BaCaZnIn (F-43m)

The starting structure is a calculated one from the Alexandria database (agm001370794).

Method
PBEsol: plane-wave DFT, gave the structure
HSE06: hybrid DFT, relaxed for itself

Computing times, on virtual CPUs of a shared AMD EPYC server
Method | k-points | One run
PBEsol | 8×8×8 | 15 s on 1 CPU
r2SCAN | 8×8×8 | 28 s on 1 CPU
HSE06 | 7×7×7 | 50 s on 4 CPUs
HISS | 7×7×7 | 46 s on 4 CPUs
One run is the wall time to compute the 4-atom cell from scratch, at fixed geometry with those k-points, plus any analysis of its bands, orbitals and charges, which differs between methods.

The plasma energy is the unscreened one, from the bands' slopes on the Fermi surface, which was sampled on a fine grid of its own, and not on the k-mesh. It is not the plasmon's energy, which is shifted by transitions between bands. Among metals that have been measured, Drude fits to optical data mostly come within 10% of such values for simple and noble metals. They are up to about 40% lower for transition metals and their compounds, and lower still for strongly correlated ones. The resistivity is only the part that phonons cause in a perfect, ordered crystal, by the Boltzmann equation with harmonic phonons and no thermal expansion. In tests, half of 74 compounds measured 1.1 to 2 times r2SCAN's value, or 1.2 to 2.1 times PBEsol's, in part from their defects. A quarter measured more, carbides often several times as much, and a few about a third less than was computed. HSE06 tends to make a metal's bands too wide and its moments too large, so a GGA is often nearer to measurement.

Structure
data_BaCaZnIn
_symmetry_space_group_name_H-M 'F-43m'
_symmetry_Int_Tables_number 216
_cell_length_a 7.848
_cell_length_b 7.848
_cell_length_c 7.848
_cell_angle_alpha 90
_cell_angle_beta 90
_cell_angle_gamma 90
loop_
_atom_site_label
_atom_site_fract_x
_atom_site_fract_y
_atom_site_fract_z
Ca1 0 0 0.5
Zn1 0.25 0.25 0.25
In1 0.25 0.25 0.75
Ba1 0 0 0

Stability
At 0 K, PBEsol finds no imaginary vibration in a supercell of 32 atoms.

Properties
Method | Formation energy (eV/atom) | Volume per atom (Å³) | Resistivity from phonons at 300 K (mean over directions), in μΩ cm | Drude plasma energy (mean over directions), in eV
PBEsol | −0.289 | 30.21 | 57.6 | 4.32
HSE06 | −0.303 | 32.46 | n/a | n/a

It has no band gap in PBEsol. It has none in HSE06 or HISS either.